Relaxed structures from a DFT study of interstitial Mo in TiO2 (I41/amd)

They can include metastable forms and reference structures, such as a clean host or a free molecule. Learned potentials proposed many of the starting structures, and made any amorphous part.

A periodic cell (MoO96Ti48, charge +6), relaxed in r2SCAN:
145
Lattice="0 -7.5551 9.58 0 7.5551 9.58 -11.3326 -7.5551 0" pbc="T T T"
O -3.747 -2.834 0.979
Ti -11.105 -8.298 1.224
Ti -7.657 -4.727 1.17
O -1.888 -1.132 1.433
O -5.747 -4.742 1.588
O -3.75 -4.792 3.126
O -3.749 -0.871 3.123
O -0.028 -0.871 3.126
O -7.572 -4.701 3.192
Ti -9.392 -8.487 3.628
Ti -9.464 -4.734 3.604
Ti -5.721 -4.723 3.625
Ti -1.891 -0.913 3.684
O -1.888 -2.833 3.914
O -9.444 -6.601 3.995
O -5.667 -6.612 3.994
O -5.601 -2.829 3.959
O -1.888 0.963 3.987
O -9.442 -8.493 5.562
O -9.497 -4.712 5.59
O -5.668 -4.72 5.561
O -1.886 -4.727 5.553
O -5.669 -0.938 5.561
O -1.888 -0.941 5.554
O -1.889 2.834 5.593
Ti -9.485 -10.385 5.929
Ti -9.323 -2.828 5.914
Ti -5.622 -2.829 5.928
Ti -9.43 -6.593 5.988
Ti -5.681 -6.618 5.988
Ti -1.886 -2.835 5.954
Ti -1.888 0.992 6.016
O -7.52 -2.831 6.343
O -3.756 -2.833 6.344
O -0.018 -2.834 6.345
O -7.555 -6.607 6.377
O -3.77 -6.573 6.393
O -3.77 0.907 6.396
O -0.006 0.91 6.395
O -0.076 4.722 6.503
O -9.492 -10.387 7.925
O -5.616 -2.832 7.924
O -1.887 -2.835 7.921
O -1.888 -6.729 7.976
O -9.444 -6.574 7.97
O -5.665 -6.643 7.969
O -9.318 -2.831 7.963
O -5.664 0.978 7.97
O -1.889 1.061 7.979
Ti -11.323 -6.627 8.338
Ti -3.786 -6.595 8.336
Ti -11.055 -2.835 8.3
Ti -3.747 -2.835 8.334
Ti -0.025 -2.836 8.335
Ti -3.784 0.925 8.34
Ti -7.688 -10.385 8.399
Ti -7.554 -6.609 8.38
Ti -7.418 -2.834 8.4
Ti -7.553 0.945 8.381
O -1.888 4.72 8.535
O -7.621 -8.499 8.78
O -7.489 -4.719 8.781
O -3.754 -4.732 8.76
O -0.023 -4.73 8.762
O -7.489 -0.945 8.781
O -3.753 -0.94 8.762
O -0.021 -0.937 8.761
O -3.878 -8.543 8.856
O -11.231 -4.679 8.858
O -11.233 -0.987 8.856
O -3.876 2.873 8.858
O -11.317 -10.389 10.323
O -3.79 -2.837 10.323
Mo -1.888 4.72 10.312
O -7.616 -10.384 10.357
O -7.555 -6.609 10.357
O -3.73 -6.562 10.375
O -0.049 -6.562 10.376
O -7.496 -2.832 10.357
O -7.555 0.947 10.359
O -3.73 0.892 10.378
O -0.048 0.895 10.376
O -0.029 4.721 10.561
Ti -7.657 -8.489 10.752
Ti -4.006 -8.3 10.801
Ti -11.105 -4.924 10.805
Ti -7.453 -4.727 10.753
Ti -3.757 -4.671 10.771
Ti -0.019 -4.668 10.769
Ti -3.758 -1.005 10.771
Ti -0.018 -1.001 10.769
Ti -7.455 -0.935 10.752
Ti -4.005 2.628 10.805
O -1.888 3.018 11.015
O -9.479 -12.3 11.187
O -9.478 -8.474 11.187
O -5.748 -8.475 11.169
O -9.362 -4.745 11.169
O -5.631 -4.743 11.187
O -1.888 -4.682 11.179
O -1.888 -0.99 11.178
O -9.364 -0.921 11.168
O -5.633 -0.923 11.186
O -0.027 2.762 12.706
O -7.572 -8.509 12.773
O -7.536 -4.704 12.772
O -3.765 -4.688 12.757
O -0.011 -4.687 12.757
O -7.539 -0.955 12.773
O -3.766 -0.976 12.756
O -0.011 -0.975 12.756
Ti -1.885 -4.763 13.145
Ti -1.89 -0.906 13.141
Ti -9.466 -8.479 13.184
Ti -5.723 -8.486 13.205
Ti -9.385 -4.727 13.206
Ti -5.641 -4.737 13.184
Ti -5.649 -0.921 13.182
Ti -1.887 2.8 13.264
O -9.508 -2.83 13.54
O -9.428 -10.384 13.581
O -9.443 -6.613 13.575
O -5.666 -6.602 13.575
O -5.682 -2.83 13.579
O -1.887 -2.834 13.587
O -1.89 0.925 13.565
O -9.438 -4.722 15.142
O -9.496 -8.501 15.17
O -5.611 -4.714 15.17
O -5.614 -0.945 15.169
O -1.888 -0.947 15.171
Ti -1.888 -2.834 15.415
Ti -5.784 -2.829 15.491
Ti -9.429 -6.618 15.57
Ti -5.68 -6.595 15.571
Ti -1.889 0.893 15.594
O -7.588 -2.828 15.923
O -7.554 -6.608 15.96
O -0.005 0.98 15.974
O -3.701 -2.832 16.082
O -5.79 -2.832 17.542
O -9.444 -6.643 17.55
Ti -11.323 -6.598 17.916
Ti -4.054 -2.835 17.879
O -7.619 -4.718 18.36

A periodic cell (MoO96Ti48, charge +3, atomic moments summing to 0.9 μB), relaxed in r2SCAN:
145
Lattice="0 -7.5551 9.58 0 7.5551 9.58 -11.3326 -7.5551 0" pbc="T T T"
O -3.551 -2.836 0.929
Ti -11.217 -8.326 1.175
Ti -7.596 -4.725 1.176
O -1.888 -0.795 1.529
O -5.686 -4.695 1.574
O -11.329 -8.481 3.153
O -7.558 -4.73 3.17
O -3.778 -4.733 3.153
O -3.78 -0.925 3.152
Ti -9.431 -8.492 3.598
Ti -9.442 -4.715 3.588
Ti -5.678 -4.714 3.596
Ti -1.889 -0.841 3.628
O -1.889 -2.83 3.832
O -9.456 -6.6 3.981
O -5.654 -6.61 3.979
O -5.662 -2.827 3.974
O -1.887 1.007 4.017
O -9.437 -8.491 5.56
O -9.455 -4.714 5.572
O -5.677 -4.718 5.559
O -1.888 -4.716 5.57
O -5.677 -0.937 5.559
O -1.889 -0.944 5.569
O -1.891 2.851 5.596
Ti -9.438 -10.379 5.955
Ti -9.429 -6.595 5.966
Ti -5.687 -6.611 5.963
Ti -9.398 -2.825 5.963
Ti -5.676 -2.827 5.952
Ti -1.89 -2.83 6.02
Ti -1.891 0.983 6
O -11.329 -10.384 6.344
O -3.784 -2.831 6.343
O -7.557 -6.607 6.372
O -3.781 -6.596 6.377
O -11.325 -2.832 6.408
O -7.553 -2.829 6.377
O -3.781 0.934 6.38
O 0.001 0.936 6.38
O -9.447 -10.388 7.947
O -5.666 -2.834 7.946
O -1.89 -2.834 7.908
O -1.89 -6.676 7.973
O -9.442 -6.601 7.956
O -5.671 -6.62 7.954
O -9.431 -2.833 7.979
O -5.671 0.951 7.955
O -1.89 1.005 7.976
O -1.889 4.719 7.989
Ti -11.305 -10.389 8.32
Ti -11.323 -6.636 8.323
Ti -3.791 -6.588 8.32
Ti -11.307 -2.834 8.295
Ti -3.808 -2.837 8.318
Ti -3.791 0.914 8.323
Ti -7.562 -10.392 8.386
Ti -7.556 -6.613 8.377
Ti -7.548 -2.835 8.387
Ti -7.556 0.942 8.375
O -3.753 -4.721 8.745
O -0.027 -4.72 8.746
O -3.753 -0.952 8.747
O -0.026 -0.949 8.747
O -7.575 -8.5 8.774
O -3.826 -8.527 8.82
O -11.286 -4.699 8.822
O -7.539 -4.724 8.774
O -11.286 -0.97 8.82
O -7.539 -0.945 8.774
O -3.826 2.854 8.822
O -11.273 -14.107 10.348
O -11.272 -6.675 10.35
O -3.836 -6.553 10.347
O -3.772 -2.838 10.317
O -0.004 -2.835 10.318
O -7.564 -10.391 10.354
O -7.554 -6.613 10.36
O -7.542 -2.834 10.355
O -7.553 0.943 10.359
O -3.833 0.878 10.35
O -0.224 4.72 10.509
Ti -7.597 -8.503 10.755
Ti -3.892 -8.326 10.753
Ti -11.216 -4.903 10.754
Ti -7.511 -4.723 10.756
Ti -3.769 -4.676 10.77
Ti -0.003 -4.673 10.77
Ti -3.769 -1.003 10.772
Ti -0.003 -0.999 10.771
Ti -7.511 -0.945 10.757
Ti -3.889 2.65 10.754
O -1.887 2.676 11.108
O -9.453 -12.251 11.171
O -9.452 -8.531 11.172
O -5.687 -8.532 11.154
O -9.422 -4.694 11.154
O -5.655 -4.697 11.171
O -1.887 -4.722 11.166
O -9.422 -0.976 11.155
O -5.655 -0.974 11.172
O -1.887 -0.955 11.168
Mo -1.888 4.717 11.423
O -11.33 -4.731 12.732
O -7.551 -4.728 12.75
O -3.773 -4.686 12.742
O -0.002 -4.685 12.742
O -3.773 -0.975 12.744
O -0.002 -0.972 12.744
O -7.551 -0.926 12.75
O -7.558 -8.481 12.75
Ti -9.443 -8.491 13.169
Ti -5.681 -8.493 13.177
Ti -9.43 -4.712 13.178
Ti -5.666 -4.717 13.165
Ti -1.887 -4.691 13.153
Ti -1.887 -0.972 13.157
Ti -5.667 -0.938 13.165
Ti -1.888 2.735 13.209
O -9.425 -10.382 13.579
O -9.455 -6.608 13.56
O -5.654 -6.6 13.56
O -9.446 -2.826 13.555
O -5.682 -2.828 13.578
O -1.886 -2.832 13.597
O -1.889 0.886 13.597
O -9.438 -4.716 15.14
O -9.455 -8.495 15.152
O -5.656 -4.714 15.151
O -1.888 -0.96 15.176
O -5.658 -0.941 15.151
Ti -9.43 -6.609 15.545
Ti -5.687 -6.595 15.545
Ti -5.715 -2.826 15.542
Ti -1.889 -2.833 15.577
Ti -1.891 0.91 15.577
O -7.557 -6.605 15.952
O -7.56 -2.829 15.957
O -3.786 -2.83 15.988
O 0.001 0.959 15.959
O -9.442 -6.62 17.535
O -5.681 -2.835 17.558
Ti -11.322 -6.589 17.902
Ti -3.804 -2.837 17.874
O -7.575 -4.725 18.353

A periodic cell (MoO96Ti48, charge +5, atomic moments summing to 0.9 μB), relaxed in r2SCAN:
145
Lattice="0 -7.5551 9.58 0 7.5551 9.58 -11.3326 -7.5551 0" pbc="T T T"
O -3.807 -2.836 0.913
Ti -11.143 -8.341 1.22
Ti -7.64 -4.725 1.174
O -1.889 -1.131 1.47
O -5.733 -4.747 1.59
O -3.763 -4.783 3.138
O -3.762 -0.88 3.141
O -0.015 -0.88 3.141
O -7.572 -4.703 3.187
Ti -9.403 -8.487 3.618
Ti -9.462 -4.736 3.597
Ti -5.71 -4.725 3.615
Ti -1.891 -0.921 3.656
O -1.889 -2.833 3.933
O -9.437 -6.604 3.994
O -5.672 -6.61 3.993
O -5.614 -2.83 3.962
O -1.888 0.954 3.982
O -1.885 -4.73 5.543
O -1.888 -0.94 5.547
O -9.447 -8.492 5.562
O -9.48 -4.712 5.584
O -5.662 -4.723 5.56
O -5.664 -0.938 5.563
O -1.889 2.835 5.591
Ti -9.485 -10.385 5.929
Ti -9.332 -2.828 5.907
Ti -5.62 -2.831 5.928
Ti -1.886 -2.836 5.943
Ti -9.431 -6.597 5.986
Ti -5.677 -6.617 5.986
Ti -1.889 0.978 6.009
O -7.514 -2.833 6.348
O -7.554 -6.608 6.378
O -3.772 -6.586 6.389
O -3.753 -2.834 6.35
O -0.02 -2.834 6.352
O -3.773 0.919 6.391
O -0.003 0.921 6.389
O -0.053 4.721 6.483
O -9.491 -10.388 7.929
O -5.614 -2.835 7.928
O -1.886 -2.837 7.927
O -1.888 -6.7 7.97
O -9.441 -6.589 7.967
O -5.665 -6.632 7.967
O -9.308 -2.827 7.957
O -5.665 0.967 7.968
O -1.887 1.029 7.973
Ti -11.323 -6.621 8.342
Ti -3.783 -6.606 8.343
Ti -11.037 -2.836 8.297
Ti -3.743 -2.837 8.344
Ti -0.029 -2.839 8.344
Ti -3.783 0.934 8.344
Ti -7.691 -10.387 8.4
Ti -7.552 -6.61 8.377
Ti -7.413 -2.833 8.398
Ti -7.554 0.945 8.378
O -1.887 4.719 8.423
O -7.608 -8.5 8.78
O -3.865 -8.534 8.827
O -11.241 -4.692 8.825
O -7.5 -4.719 8.78
O -3.756 -4.731 8.768
O -0.017 -4.731 8.768
O -11.248 -0.978 8.828
O -7.496 -0.945 8.781
O -3.757 -0.942 8.768
O -0.016 -0.941 8.767
O -3.862 2.861 8.828
Mo -1.889 4.72 10.198
O -11.329 -10.391 10.335
O -3.781 -2.837 10.335
O -7.606 -10.386 10.361
O -7.553 -6.608 10.357
O -3.736 -6.582 10.371
O -0.042 -6.58 10.371
O -7.505 -2.832 10.359
O -7.556 0.946 10.359
O -3.736 0.908 10.372
O -0.043 0.909 10.37
O -11.301 -2.835 10.492
Ti -7.64 -8.488 10.754
Ti -3.97 -8.344 10.801
Ti -11.142 -4.885 10.797
Ti -7.472 -4.724 10.754
Ti -3.76 -4.685 10.768
Ti -0.018 -4.683 10.768
Ti -3.761 -0.992 10.768
Ti -0.016 -0.99 10.767
Ti -7.473 -0.934 10.755
Ti -3.969 2.67 10.799
O -1.888 3.014 11.047
O -9.474 -12.296 11.183
O -9.473 -8.478 11.182
O -5.734 -8.475 11.172
O -9.378 -4.749 11.171
O -5.637 -4.742 11.183
O -1.888 -4.696 11.182
O -1.889 -0.978 11.179
O -9.379 -0.919 11.171
O -5.638 -0.926 11.182
O -0.016 2.772 12.718
O -7.572 -8.509 12.768
O -7.539 -4.704 12.767
O -3.767 -4.699 12.759
O -0.011 -4.698 12.759
O -7.54 -0.955 12.767
O -3.767 -0.968 12.757
O -0.011 -0.967 12.757
Ti -1.891 -0.907 13.146
Ti -9.464 -8.476 13.177
Ti -5.714 -8.487 13.198
Ti -1.888 -4.761 13.151
Ti -9.399 -4.726 13.196
Ti -5.647 -4.74 13.177
Ti -5.652 -0.922 13.175
Ti -1.888 2.81 13.231
O -9.496 -2.83 13.542
O -9.433 -10.385 13.574
O -9.439 -6.61 13.573
O -5.672 -6.606 13.574
O -5.677 -2.831 13.573
O -1.887 -2.834 13.598
O -1.89 0.934 13.558
O -9.444 -4.722 15.142
O -9.479 -8.502 15.163
O -5.629 -4.714 15.164
O -5.629 -0.948 15.163
O -1.887 -0.947 15.168
Ti -1.888 -2.834 15.437
Ti -5.776 -2.83 15.486
Ti -9.432 -6.614 15.567
Ti -5.678 -6.599 15.569
Ti -1.888 0.908 15.584
O -7.593 -2.828 15.93
O -7.554 -6.608 15.96
O -0.003 0.969 15.968
O -3.724 -2.832 16.064
O -9.443 -6.635 17.547
O -5.798 -2.836 17.537
Ti -11.324 -6.608 17.922
Ti -4.068 -2.836 17.879
O -7.611 -4.719 18.36

A periodic cell (MoO48Ti24, charge +4, atomic moments summing to 1.9 μB), relaxed in r2SCAN:
73
Lattice="0 0 9.58 -7.5551 7.5551 0 -9.4438 -1.8888 4.79" pbc="T T T"
Ti -3.809 2.839 1.213
Ti -7.394 6.672 1.352
O -5.705 3.003 1.591
O -9.478 6.869 1.621
O -7.56 2.798 3.198
O -3.799 2.777 3.164
O -11.401 6.588 3.232
O -7.56 6.595 3.233
Ti -9.425 2.785 3.588
Ti -5.679 2.817 3.588
Ti -9.499 6.58 3.596
Ti -5.77 -0.94 3.683
O -9.586 0.909 4.022
O -5.696 0.933 4.014
O -1.911 0.937 4.02
O -13.248 4.708 4.014
O -9.43 4.702 3.95
O -5.622 4.707 4.016
O -9.455 6.58 5.549
O -9.291 -0.962 5.632
O -5.711 -0.957 5.613
O -13.158 2.802 5.555
O -9.443 2.808 5.572
O -5.573 2.815 5.588
Ti -1.928 0.92 5.895
Ti -13.216 4.688 5.929
Ti -9.394 4.676 5.902
Ti -5.551 4.692 5.947
Ti -9.458 0.944 6.036
Ti -5.683 0.954 6.012
O -11.34 0.872 6.405
O -7.542 0.997 6.422
O -15.074 4.542 6.422
O -7.507 4.636 6.366
O -11.344 4.67 6.365
O -3.72 0.954 6.481
O -9.431 4.743 7.883
O -5.673 0.878 7.996
O -9.458 0.965 7.998
O -5.57 4.636 7.965
O -13.274 4.767 7.998
Ti -11.495 4.602 8.259
Ti -7.363 4.579 8.257
O -1.906 0.447 8.357
Ti -11.364 0.931 8.361
Ti -7.569 0.903 8.398
Ti -3.84 0.981 8.41
Ti -15.132 4.702 8.483
O -7.619 -0.95 8.825
O -11.408 2.823 8.774
O -7.486 2.814 8.813
O -3.645 2.8 8.768
O -11.369 6.547 8.812
O -7.521 6.535 8.786
Mo -9.446 6.113 9.319
O -10.906 4.819 10.265
O -7.981 4.821 10.274
O -7.549 0.944 10.407
O -3.996 0.937 10.41
O -11.367 0.957 10.378
O -15.227 4.714 10.404
Ti -11.267 2.812 10.749
Ti -7.676 -0.946 10.799
Ti -7.578 2.813 10.781
Ti -11.562 6.692 10.923
O -13.151 3 11.145
O -5.782 -1.067 11.207
O -9.428 2.718 11.195
O -9.561 -0.88 11.281
O -11.299 2.879 12.732
O -7.615 -0.97 12.796
Ti -9.453 -0.91 13.229
Ti -13.112 2.829 13.169

A periodic cell (MoO48Ti24, charge +6), relaxed in r2SCAN:
73
Lattice="0 0 9.58 -7.5551 7.5551 0 -9.4438 -1.8888 4.79" pbc="T T T"
Ti -3.758 2.841 1.108
Ti -7.542 6.62 1.263
O -5.616 2.723 1.569
O -9.449 6.561 1.614
O -7.619 2.855 3.15
O -3.903 2.992 3.203
O -11.368 6.56 3.19
O -7.571 6.707 3.205
Ti -5.672 -0.99 3.606
Ti -9.453 6.605 3.56
Ti -5.774 2.831 3.671
Ti -9.528 2.899 3.685
O -9.451 0.948 4.046
O -5.688 0.925 3.995
O -2.092 0.949 4.005
O -13.3 4.701 4.005
O -9.464 4.728 4.006
O -5.8 4.714 4.036
O -9.456 -0.952 5.585
O -5.711 -0.963 5.592
O -13.264 2.817 5.582
O -9.51 2.833 5.601
O -5.756 2.796 5.581
O -9.315 6.587 5.585
Ti -5.627 0.894 5.907
Ti -9.431 0.953 5.911
Ti -1.988 0.797 5.958
Ti -13.239 4.703 6.013
Ti -9.501 4.73 6.023
Ti -5.821 4.669 6
O -3.78 0.922 6.372
O -15.114 4.75 6.438
O -11.358 4.775 6.403
O -11.302 0.932 6.471
O -7.589 0.92 6.473
O -7.628 4.652 6.456
O -1.802 0.859 7.894
O -5.546 1.067 7.992
O -13.217 4.514 8.006
O -5.749 4.548 8.035
O -9.495 4.715 7.998
O -9.456 0.745 8.303
Ti -11.632 0.898 8.302
Ti -7.267 0.871 8.306
Ti -3.647 0.924 8.404
Ti -15.102 4.689 8.387
Ti -7.643 4.72 8.412
Ti -11.354 4.756 8.383
O -7.342 -0.955 8.813
O -3.646 2.825 8.785
O -11.355 6.598 8.774
O -7.576 6.577 8.795
O -11.062 2.691 8.949
O -7.862 2.705 8.937
Mo -9.474 1.241 10.042
O -7.636 0.935 10.444
O -3.692 0.938 10.357
O -15.254 4.691 10.418
O -7.497 4.744 10.408
O -11.441 4.753 10.372
O -11.311 0.933 10.462
Ti -7.449 -1.092 10.785
Ti -7.355 2.99 10.845
Ti -11.319 6.65 10.806
O -9.453 -0.518 10.886
Ti -11.612 3.012 10.86
O -9.478 2.742 11.123
O -5.667 -0.896 11.192
O -13.363 2.832 11.189
O -7.633 -1.008 12.71
O -11.364 2.89 12.735
Ti -13.359 2.838 13.218
Ti -9.421 -0.995 13.278

A periodic cell (MoO96Ti48, charge +6), relaxed in r2SCAN:
145
Lattice="0 -7.5551 9.58 0 7.5551 9.58 -11.3326 -7.5551 0" pbc="T T T"
Mo -9.441 -6.606 0.74
O -3.78 -2.838 0.783
Ti -7.323 -4.519 1.227
O -5.582 -4.712 1.592
O -1.968 -0.964 1.591
O -11.304 -8.578 3.129
O -7.583 -4.651 3.127
O -3.758 -4.737 3.194
O -3.792 -0.941 3.193
Ti -5.604 -4.72 3.627
Ti -5.686 -0.968 3.605
Ti -1.94 -0.96 3.629
Ti -9.441 -8.527 3.688
Ti -9.441 -4.692 3.687
O -9.447 -6.612 3.909
O -5.729 -6.616 3.964
O -5.669 -2.834 3.996
O -1.89 -2.844 3.999
O -1.829 0.94 3.965
O -9.441 -8.502 5.558
O -9.44 -4.719 5.556
O -5.657 -4.724 5.565
O -1.83 -4.734 5.594
O -1.887 -0.952 5.565
O -5.713 -0.945 5.592
O -1.891 2.831 5.566
Ti -5.71 -6.616 5.933
Ti -5.547 0.936 5.915
Ti -1.848 0.938 5.933
Ti -9.441 -10.438 6.012
Ti -9.446 -6.611 5.961
Ti -1.899 -2.851 5.991
Ti -9.443 -2.787 6.013
Ti -5.652 -2.83 5.993
O -11.314 -6.61 6.348
O -7.573 -6.611 6.348
O -3.812 -6.615 6.347
O -3.742 0.939 6.348
O -11.321 -10.359 6.398
O -11.324 -2.869 6.395
O -7.559 -2.869 6.396
O -3.774 -2.839 6.383
O -9.444 -6.608 7.922
O -5.715 -6.613 7.932
O -1.839 0.936 7.931
O -9.441 -10.506 7.987
O -2.012 -6.61 7.966
O -1.885 -2.866 7.971
O -5.665 -2.805 7.971
O -9.442 -2.715 7.98
O -5.54 0.947 7.964
O -1.886 4.752 7.971
Ti -7.547 -10.37 8.343
Ti -11.308 -6.609 8.34
Ti -7.58 -6.606 8.339
Ti -0.275 -6.611 8.302
Ti -7.545 -2.843 8.341
Ti -0.003 -2.822 8.342
Ti -7.276 0.946 8.301
Ti -0.008 4.709 8.339
Ti -3.911 -6.611 8.409
Ti -3.773 -2.835 8.379
Ti -3.644 0.941 8.404
O -11.304 -8.508 8.768
O -7.579 -8.505 8.766
O -3.834 -8.502 8.785
O -11.31 -4.714 8.766
O -7.577 -4.713 8.766
O -3.838 -4.725 8.785
O -3.716 -0.948 8.784
O -3.707 2.828 8.784
O -0.095 -4.767 8.861
O -7.449 -0.901 8.859
O -0.101 6.653 8.858
O -7.55 -6.609 10.328
O -0.003 0.946 10.328
O -11.301 -10.339 10.38
O -7.589 -10.337 10.38
O -3.845 -6.614 10.361
O -11.287 -2.881 10.377
O -7.601 -2.88 10.377
O -3.77 -2.837 10.364
O -3.715 0.939 10.361
O -11.301 -14.169 10.565
O -7.584 0.942 10.57
Ti -3.874 -8.514 10.757
Ti -11.314 -8.444 10.77
Ti -7.572 -8.442 10.773
Ti -11.312 -4.774 10.771
Ti -7.574 -4.773 10.771
Ti -3.877 -4.716 10.759
Ti -0.229 -4.522 10.807
Ti -7.326 -1.144 10.809
Ti -3.675 -0.959 10.758
Ti -3.673 2.834 10.755
Ti -0.225 6.41 10.807
O -9.444 -12.458 11.014
O -9.443 -0.76 11.016
O -9.443 -8.472 11.182
O -5.7 -8.521 11.19
O -9.443 -4.755 11.186
O -5.703 -4.7 11.19
O -1.97 -4.717 11.173
O -5.584 -0.969 11.172
O -1.851 -0.961 11.191
O -1.85 2.849 11.191
O -11.306 -12.204 12.708
O -7.582 -1.022 12.71
O -11.32 -8.468 12.763
O -7.565 -8.465 12.762
O -11.32 -4.754 12.763
O -7.566 -4.757 12.763
O -3.795 -4.733 12.774
O -3.759 -0.939 12.774
Ti -9.442 -8.538 13.144
Ti -9.441 -4.686 13.149
Ti -5.69 -4.708 13.188
Ti -1.943 -4.719 13.21
Ti -5.607 -0.957 13.209
Ti -1.862 -0.962 13.188
Ti -1.86 2.842 13.188
O -9.445 -10.371 13.571
O -9.447 -6.612 13.586
O -5.645 -6.615 13.583
O -9.443 -2.853 13.578
O -5.667 -2.842 13.58
O -1.888 -2.831 13.578
O -1.91 0.941 13.584
O -5.658 -0.951 15.146
O -9.439 -8.499 15.174
O -9.437 -4.727 15.177
O -5.718 -4.732 15.173
O -1.834 -0.942 15.174
Ti -9.443 -6.613 15.418
Ti -2.01 0.939 15.501
Ti -5.65 -2.85 15.572
Ti -1.901 -2.828 15.57
O -7.56 -2.8 15.98
O -3.776 -2.838 15.963
O -11.25 -6.615 16.088
O -7.63 -6.615 16.085
O -5.665 -2.867 17.554
Ti -3.778 -2.835 17.962
O -9.441 -6.613 18.123
O -7.456 -4.766 18.443

A periodic cell (MoO48Ti24, charge +3, atomic moments summing to 0.9 μB), relaxed in r2SCAN:
73
Lattice="0 0 9.58 -7.5551 7.5551 0 -9.4438 -1.8888 4.79" pbc="T T T"
Ti -3.806 2.85 1.212
Ti -7.473 6.677 1.336
O -5.704 2.993 1.591
O -9.485 6.86 1.653
O -7.564 2.795 3.198
O -3.801 2.784 3.167
O -11.396 6.574 3.257
O -7.561 6.585 3.254
Ti -9.432 2.771 3.582
Ti -5.68 2.821 3.591
Ti -9.474 6.582 3.616
Ti -5.734 -0.947 3.662
O -9.436 4.695 3.949
O -9.591 0.9 4.019
O -5.697 0.935 4.016
O -1.911 0.945 4.027
O -13.285 4.706 4.013
O -5.64 4.707 4.01
O -9.332 -0.954 5.633
O -5.699 -0.954 5.615
O -13.165 2.809 5.553
O -9.439 2.803 5.567
O -5.574 2.819 5.587
O -9.446 6.581 5.563
Ti -1.919 0.932 5.899
Ti -13.248 4.698 5.948
Ti -9.412 4.677 5.89
Ti -5.571 4.704 5.946
Ti -9.46 0.942 6.03
Ti -5.682 0.952 6.004
O -11.341 4.707 6.345
O -7.512 4.673 6.346
O -11.339 0.896 6.412
O -7.544 0.99 6.42
O -15.098 4.585 6.426
O -3.717 0.957 6.484
O -5.582 4.604 7.943
O -9.423 4.651 7.88
O -5.671 0.893 7.994
O -9.459 0.97 8.002
O -13.262 4.71 7.978
Ti -11.44 4.638 8.25
Ti -7.408 4.595 8.248
O -1.908 0.398 8.347
Ti -7.57 0.909 8.4
Ti -11.363 0.954 8.371
Ti -3.843 0.964 8.414
Ti -15.115 4.708 8.447
O -7.595 -0.947 8.818
O -11.416 2.833 8.78
O -7.468 2.814 8.815
O -3.647 2.796 8.77
O -11.444 6.543 8.826
O -7.462 6.522 8.79
Mo -9.454 6.084 9.328
O -10.899 4.807 10.291
O -7.988 4.799 10.287
O -7.554 0.945 10.401
O -3.952 0.949 10.416
O -11.369 0.963 10.383
O -15.199 4.723 10.397
Ti -11.278 2.836 10.749
Ti -7.634 -0.95 10.801
Ti -7.582 2.824 10.776
Ti -11.488 6.698 10.913
O -13.155 3.009 11.141
O -5.759 -1.039 11.221
O -9.433 2.704 11.195
O -9.554 -0.885 11.282
O -11.31 2.88 12.736
O -7.611 -0.957 12.797
Ti -9.436 -0.938 13.222
Ti -13.139 2.832 13.163

A periodic cell (MoO48Ti24, charge +6), relaxed in HSE06:
73
Lattice="0 0 9.58 -7.5551 7.5551 0 -9.4438 -1.8888 4.79" pbc="T T T"
Ti -3.679 2.873 1.185
Ti -7.322 6.791 1.164
O -9.441 6.402 1.439
O -5.579 2.788 1.586
O -7.571 2.732 3.088
O -11.309 6.677 3.087
O -7.589 6.658 3.074
O -3.762 2.854 3.167
Ti -5.716 -0.93 3.593
Ti -9.393 2.676 3.612
Ti -5.616 2.785 3.591
Ti -9.492 6.732 3.613
O -9.432 4.707 3.927
O -9.449 0.884 3.958
O -5.658 0.928 3.992
O -1.869 0.972 3.959
O -13.118 4.717 3.985
O -5.743 4.697 3.984
O -5.614 -0.956 5.547
O -13.143 2.839 5.533
O -9.415 2.806 5.488
O -5.723 2.816 5.545
O -9.48 6.606 5.491
O -9.48 -0.915 5.569
Ti -9.438 4.704 5.734
Ti -13.171 4.744 5.877
Ti -5.705 4.666 5.878
Ti -9.397 0.945 6.008
Ti -5.659 0.929 5.979
Ti -1.923 0.91 6.005
O -15.029 4.742 6.336
O -7.545 0.902 6.389
O -11.296 0.969 6.401
O -3.777 0.976 6.387
O -11.221 4.717 6.494
O -7.662 4.699 6.491
O -1.902 0.82 7.944
O -5.662 0.921 7.943
O -9.421 1.021 7.945
O -13.304 4.686 7.947
O -5.569 4.73 7.946
Ti -7.534 0.906 8.342
Ti -11.308 0.969 8.33
Ti -3.789 0.958 8.338
Ti -11.589 4.733 8.31
Ti -7.282 4.68 8.302
Ti -15.209 4.724 8.402
O -9.438 4.703 8.568
O -7.58 -0.964 8.78
O -7.427 2.842 8.838
O -3.737 2.824 8.776
O -11.41 2.855 8.838
O -11.447 6.574 8.841
O -7.471 6.556 8.84
O -15.197 4.683 10.324
Mo -9.445 4.711 10.319
O -11.293 0.886 10.356
O -7.603 0.876 10.353
O -3.725 0.98 10.353
O -11.302 4.71 10.511
O -7.581 4.7 10.503
Ti -11.555 2.623 10.743
Ti -7.642 -1.02 10.763
Ti -4.013 -0.748 10.762
Ti -7.311 2.603 10.763
O -9.432 3.014 11.017
O -13.293 2.789 11.124
O -9.472 -0.983 11.193
O -5.745 -0.924 11.165
O -11.287 2.749 12.653
O -7.563 -1.01 12.75
Ti -9.462 -1.003 13.122
Ti -13.11 2.801 13.191
